Relaxed structures: GaSiO3

In GaSiO3, a fraction x of the Ga atoms was replaced by Al. Every composition used one cell of 10 atoms with 2 of these sites, and the atoms and the lattice relaxed.

GaSiO3 (P-31m), relaxed in LAK (VASP):
{"group": "P-31m", "cell": {"a": 4.669, "c": 6.174}, "sites": [["Ga", "2e", 0, 0, 0.3039], ["O", "6k", 0, 0.3652, 0.1577], ["Si", "2c", "1/3", "2/3", 0]]}

AlGaSi2O6 (P31m), relaxed in PBEsol (Quantum ESPRESSO):
{"group": "P31m", "cell": {"a": 4.65, "c": 6.099}, "sites": [["Al", "1a", 0, 0, 0.2819], ["Ga", "1a", 0, 0, 0.6852], ["O", "3c", 0, 0.3593, 0.166], ["O", "3c", 0, 0.6351, 0.8444], ["Si", "2b", "1/3", "2/3", 0.0008]]}

AlGaSi2O6 (P31m), relaxed in LAK (VASP):
{"group": "P31m", "cell": {"a": 4.644, "c": 6.165}, "sites": [["Al", "1a", 0, 0, 0.2816], ["Ga", "1a", 0, 0, 0.6856], ["O", "3c", 0, 0.3567, 0.1631], ["O", "3c", 0, 0.635, 0.8472], ["Si", "2b", "1/3", "2/3", 0.0009]]}

AlSiO3 (P-31m), relaxed in HSE06 (VASP):
{"group": "P-31m", "cell": {"a": 4.597, "c": 6.141}, "sites": [["Al", "2e", 0, 0, 0.2925], ["O", "6k", 0, 0.3572, 0.1584], ["Si", "2c", "1/3", "2/3", 0]]}

AlSiO3 (P-31m), relaxed in PBEsol (Quantum ESPRESSO):
{"group": "P-31m", "cell": {"a": 4.619, "c": 6.146}, "sites": [["Al", "2e", 0, 0, 0.293], ["O", "6k", 0, 0.3582, 0.1597], ["Si", "2c", "1/3", "2/3", 0]]}

AlSiO3 (P-31m), relaxed in LAK (VASP):
{"group": "P-31m", "cell": {"a": 4.61, "c": 6.173}, "sites": [["Al", "2e", 0, 0, 0.2928], ["O", "6k", 0, 0.3564, 0.1578], ["Si", "2c", "1/3", "2/3", 0]]}
